Relaxed structures: GaAlO3

In GaAlO3, a fraction x of the Al atoms was replaced by Sc. Every composition used one cell of 10 atoms with 2 of these sites, and the atoms and the lattice relaxed.

Ga2ScAlO6 (Cm), relaxed in PBE (VASP):
{"group": "Cm", "cell": {"a": 12.52, "b": 3.099, "c": 5.92, "beta": 103.44}, "sites": [["Al", "2a", 0.156, 0.5, 0.3111], ["Ga", "2a", 0.0973, 0, 0.8], ["Ga", "2a", 0.4134, 0.5, 0.2105], ["O", "2a", 0.0119, 0.5, 0.7483], ["O", "2a", 0.1572, 0, 0.1189], ["O", "2a", 0.1676, 0, 0.5483], ["O", "2a", 0.3187, 0.5, 0.417], ["O", "2a", 0.3354, 0.5, 0.9031], ["O", "2a", 0.4995, 0, 0.2606], ["Sc", "2a", 0.3429, 0, 0.6823]]}

GaScO3 (C2/m), relaxed in PBE (VASP):
{"group": "C2/m", "cell": {"a": 12.975, "b": 3.198, "c": 6.013, "beta": 102.39}, "sites": [["Ga", "4i", 0.0899, 0, 0.7903], ["O", "4i", 0.011, 0.5, 0.7448], ["O", "4i", 0.1568, 0, 0.0961], ["O", "4i", 0.1729, 0, 0.5686], ["Sc", "4i", 0.1552, 0.5, 0.311]]}
